Computed properties of Sn5Pb3S2Se2Te4 (P1)

Sn5Pb3S2Se2Te4 was modelled from Pb4SSeTe2 (C2/m; itself made from Pb2STe by substitution) by replacing 62.5% of the Pb by Sn in an ordered pattern.

VASP relaxed the cell in PBEsol, with PBE PAW potentials (S, Se, Sn_d, Te, Pb_d), a 450 eV cutoff, Gaussian smearing of 0.02 eV. That geometry also served for the hybrid HSEsol (VASP). A copy was also relaxed with the machine-learned potential MACE-MPA-0.

Computing times, on virtual CPUs of a shared server
Method | k-points | One run
PBEsol (VASP) | 4×4×4 | 3.8 min on 8 CPUs
r2SCAN (VASP) | 4×4×4 | 3.4 min on 8 CPUs
HSEsol (VASP) | 2×2×2 | 3.1 min on 12 CPUs
MACE-MPA-0 | n/a | under 1 s on 1 CPU
One run is the wall time to compute the 16-atom cell from scratch, at fixed geometry with those k-points, plus any analysis of its bands, orbitals and charges, which differs between methods.

Spin-orbit coupling is left out of the properties listed below, though the crystal holds Pb and Te. The formation energy's elemental references include the S8 molecule.

Property | Method and value
Band gap (eV) | HSEsol gives 0.02
Formation energy (eV/atom) | PBEsol gives −0.388, MACE-MPA-0 gives −0.403
Volume per atom (Å³) | PBEsol gives 28.82, MACE-MPA-0 gives 30.97
Bulk modulus (GPa) | MACE-MPA-0 gives 30

At 0 K, MACE-MPA-0 finds no imaginary vibration at the zone centre. Its PBEsol energy of mixing from Pb4SSeTe2 and Sn4SSeTe2 in the C2/m structure is +4 meV/atom.

The crystal is triclinic (P1). Its primitive cell in extended XYZ format, in Å:
16
Lattice="7.1624 -2.1838 -0.0012 -1.3107 4.3403 7.3983 -1.3001 -4.3588 7.411" pbc="T T T"
S -0.605 2.083 3.62
S -0.653 -2.234 3.802
Se 7.144 -2.182 0.061
Se -1.303 -0.102 7.423
Te 1.943 -2.238 9.278
Te 1.932 2.14 9.215
Te 2.644 -0.036 5.593
Te 2.688 -4.404 5.614
Sn 1.119 0.077 2.759
Sn 4.039 -4.353 8.414
Sn 3.989 0.041 8.349
Sn 0.499 -2.137 6.377
Sn 3.401 -2.098 12
Pb -0.175 0.017 10.208
Pb 0.465 2.179 6.365
Pb 4.735 -2.17 4.578